Crystal record: Ti4Fe6CoGe6 (Im-3m)

The starting structure is that of Zr4Co7Ge6 (Im-3m), with the Co on one of its sites replaced by Fe, and Zr replaced by Ti.

Method
VASP relaxed the atoms and the lattice in PBE, with PBE PAW potentials (Ti_pv, Fe_pv, Co, Ge_d), a 520 eV cutoff, Gaussian smearing of 0.1 eV and 5×5×5 k-points along the computed cell's own vectors. The spins are collinear and spin–orbit coupling is left out, so no moment has an orbital part. An atom's moment is the part within a sphere round it, so the atoms' moments needn't add up to the cell's. In a test, such moments on V to Ni lay typically 0.2 to 0.4 μB from measured ordered moments. In a test, a search of spin orders like the one below ended with antiparallel spins for three in four known antiferromagnets, and with parallel ones for seven in eight ferromagnets.

Computing times, on virtual CPUs of a shared Intel Xeon server
Method | k-points | Work | Runs | Total CPU time
PBE (VASP) | 5×5×5 | 1 cell of 17 atoms, relaxed | 4 | 2.1 h
A total includes any relaxation, mostly from another method's geometry, and further runs for band edges, spin states, other properties or references, whose cells and meshes can differ.

The PBE formation energy is against the pure elements, each relaxed by the same method, and has no fitted corrections. In a test on known compounds, such values lay typically 0.05 eV per atom from measured enthalpies, and over 0.18 in one case of ten. It doesn't show whether the crystal is stable against other compounds.

Results
Property | Method and value
Net spin moment of the 17-atom cell | PBE gives 5.04 μB
Formation energy | PBE gives −0.406 eV/atom
Volume | PBE gives 13.36 Å³ per atom

In PBE the state given has antiparallel spins that don't cancel, and no gap or one of under 0.1 eV. Its spins started with sizes of 3 μB on Fe and 2.5 μB on Co. The crystal was first relaxed from a start with parallel spins, and two other patterns of signs were then tried at that geometry. The first state is the one given. The nearest other had antiparallel spins that cancel, and lay 63 meV per atom of Fe above it. An order that wasn't tried may lie lower. The relaxation kept the symmetry of the atoms and their starting spins. Any distortions of under 0.02 Å were then averaged out.

Structure
The crystal is cubic (Im-3m). Its 17-atom cell in extended XYZ format, in Å:
17
Lattice="-3.8438 3.8438 3.8438 3.8438 -3.8438 3.8438 3.8438 3.8438 -3.8438" pbc="T T T"
Ti 1.922 -1.922 1.922
Ti -1.922 1.922 1.922
Ti 1.922 1.922 1.922
Ti 1.922 1.922 -1.922
Fe 0 3.844 1.922
Fe 1.922 3.844 0
Fe 1.922 0 3.844
Fe 3.844 1.922 0
Fe 0 1.922 3.844
Fe 3.844 0 1.922
Co 0 0 0
Ge 0 2.375 0
Ge 0 0 5.313
Ge 0 5.313 0
Ge 5.313 0 0
Ge 0 0 2.375
Ge 2.375 0 0

Spin moments in μB, in the same order of atoms:
PBE: −0.25 −0.25 −0.25 −0.25 1.11 1.11 1.11 1.11 1.11 1.11 −0.24 −0.03 −0.03 −0.03 −0.03 −0.03 −0.03